Computed properties of Ca3LaPd2Zn4 (C2)

This crystal was derived from Ca2PdZn2 (Immm) by replacing 25% of the Ca by La in an ordered pattern.

How was it computed?
We optimised the atoms and lattice with plane-wave PBEsol, keeping the symmetry. For comparison we relaxed it with the hybrid HISS, the machine-learned potential PET-OMAD-S and r2SCAN.

Computing times, on virtual CPUs of a shared AMD EPYC server
Method | k-points | One run
PBEsol | 6×6×5 | 90 s on 1 CPU
r2SCAN | 6×6×5 | 1.9 min on 1 CPU
HISS | 6×6×5 | 2.1 min on 8 CPUs
PET-OMAD-S | n/a | under 1 s on 1 CPU
One run is the wall time to compute the 10-atom cell from scratch, at fixed geometry with those k-points, plus any analysis of its bands, orbitals and charges, which differs between methods.

HISS tends to make a metal's bands too wide and its moments too large, so a GGA is often nearer to measurement. HISS is a doubly range-separated hybrid on PBE, with exact exchange only at middle range. The density of states is a broadened average over interpolated bands, and can be 20% or more from the value at the Fermi level itself.

Where are the atoms?
The crystal is monoclinic (C2). Its primitive cell in POSCAR format:
Ca3LaPd2Zn4
1.0
2.3273 2.486 -4.6224
2.3273 2.486 4.6224
4.6603 -4.977 0
La Ca Zn Pd
1 3 4 2
Direct
0.6836 0.3164 0
0.1911 0.8089 0.5
0.3061 0.6939 0
0.8125 0.1875 0.5
0.1196 0.1197 0.869
0.6307 0.6287 0.3813
0.3713 0.3693 0.6187
0.8803 0.8804 0.131
0.2587 0.2541 0.2436
0.7459 0.7413 0.7564

What does the calculation predict?
Property | PBEsol | HISS | PET-OMAD-S | r2SCAN
Formation energy (eV/atom) | −0.456 | n/a | −0.459 | −0.493
Volume per atom (Å³) | 21.42 | 22.84 | 21.48 | 22.08
Bulk modulus (GPa) | 58 | n/a | 56 | 56
Density of states within 0.4 eV of E_F (states/eV per atom) | 0.55 | 0.40 | n/a | 0.51
Shear modulus (GPa) | 24 | n/a | 23 | 23
Debye temperature from elasticity (K) | 248 | n/a | 239 | 242

It has no band gap in PBEsol. It has none in HISS either.

What is known of its stability?
At 0 K, PBEsol finds no imaginary vibration at the zone centre. Its PBEsol energy of mixing from Ca2PdZn2 and La2PdZn2 in the Immm structure is +5 meV/atom.